Relaxed structures: NbWMo

Films of NbWMo with (100) faces were cut to different thicknesses. Each has the bulk's composition, and bare surfaces. Indices refer to the conventional cell of the ordered crystal (Fmm2). The in-plane lattice was held at the bulk's, and all atoms relaxed.

The (100) surface of NbWMo (Fmm2), 4.8 Å film, relaxed in PBE (VASP):
9
Lattice="4.555 0 0 -2.2775 6.8061 0 0 0 16.2061" pbc="T T F"
Nb 2.277 0.012 6.567
Mo 0 2.623 6.665
W 2.277 4.192 6.736
Nb 0 0 8.103
Mo 2.277 2.076 8.103
W 0 4.688 8.103
Mo 0 2.623 9.541
W 2.277 4.192 9.47
Nb 2.277 0.012 9.639

The (100) surface of NbWMo (Fmm2), 6.4 Å film, relaxed in PBE (VASP):
12
Lattice="4.555 0 0 -2.2775 6.8061 0 0 0 17.8092" pbc="T T F"
Nb 0 6.592 6.46
Mo 0 2.317 6.696
W 2.277 4.661 6.71
Mo 2.277 2.306 7.98
Nb 0 0.068 8.092
W 0 4.475 8.082
Nb 2.277 0.068 9.717
W 2.277 4.475 9.727
Mo 0 2.306 9.829
Mo 2.277 2.317 11.113
W 0 4.661 11.099
Nb 2.277 6.592 11.349

The (100) surface of NbWMo (Fmm2), 8.0 Å film, relaxed in PBE (VASP):
15
Lattice="4.555 0 0 -2.2775 6.8061 0 0 0 19.4122" pbc="T T F"
Nb 0 6.796 6.535
Mo 0 2.596 6.615
W 2.277 4.257 6.678
Nb 2.277 6.802 8.043
Mo 2.277 2.225 8.094
W 0 4.558 8.12
Nb 2.277 0.015 9.706
Mo 0 2.295 9.706
W 2.277 4.478 9.706
Mo 2.277 2.225 11.319
W 0 4.558 11.292
Nb 2.277 6.802 11.37
W 2.277 4.257 12.735
Mo 0 2.596 12.797
Nb 0 6.796 12.878
